Ag5Au3CuSn2 (Cm)

Ag5Au3CuSn2 was built from Au8CuSn2 (C2/m) by replacing 62.5% of the Au by Ag in an ordered pattern.

The geometry is from r2SCAN (our DFT code, 500 eV cutoff) under symmetry constraints. Values from PBEsol (our DFT code) and the machine-learned potential PET-OMat-S follow a separate relaxation.

Computing times, on virtual CPUs of a shared AMD EPYC server
Method | k-points | One run
r2SCAN (our DFT code) | 8×8×5 | 2.8 min on 2 CPUs
r2SCAN (VASP) | 8×8×5 | not given
PBEsol (our DFT code) | 8×8×5 | 3.7 min on 1 CPU
r2SCAN+SOC (our DFT code) | 8×8×5 | 4.1 min on 8 CPUs
PET-OMat-S | n/a | under 1 s on 1 CPU
One run is the wall time to compute the 11-atom cell from scratch, at fixed geometry with those k-points, plus any analysis of its bands, orbitals and charges, which differs between methods.

The density of states is a broadened average over interpolated bands, and can be 20% or more from the value at the Fermi level itself.

Method | Formation energy (eV/atom) | Volume per atom (Å³) | Bulk modulus (GPa) | Density of states within 0.4 eV of E_F (states/eV per atom)
r2SCAN | 0.027 | 18.84 | n/a | 0.31
PBEsol | −0.004 | 18.17 | n/a | 0.32
PET-OMat-S | −0.008 | 19.41 | 74 | n/a

It has no band gap in r2SCAN. The hybrid HSEsol in our DFT code has no result, as its relaxation didn't settle in 14 steps. The hybrid HSE06 in our DFT code has no result, as its relaxation didn't settle in 14 steps.

At 0 K, PET-OMat-S finds no imaginary vibration in a supercell of 22 atoms. In r2SCAN it is unstable against its elements.

The crystal is monoclinic (Cm). Its primitive cell in extended XYZ format, in Å:
11
Lattice="7.2633 -2.2099 0.0809 7.2633 2.2099 0.0809 0.0004 0 6.4568" pbc="T T T"
Cu 0.178 0 6.444
Sn 5.023 0 0.551
Sn 9.482 0 6.087
Ag 1.001 0 3.841
Ag 2.364 0 1.419
Ag 12.37 0 5.15
Ag 4.518 0 3.426
Ag 7.622 0 2.051
Au 13.063 0 2.22
Au 10.091 0 3.36
Au 6.924 0 4.999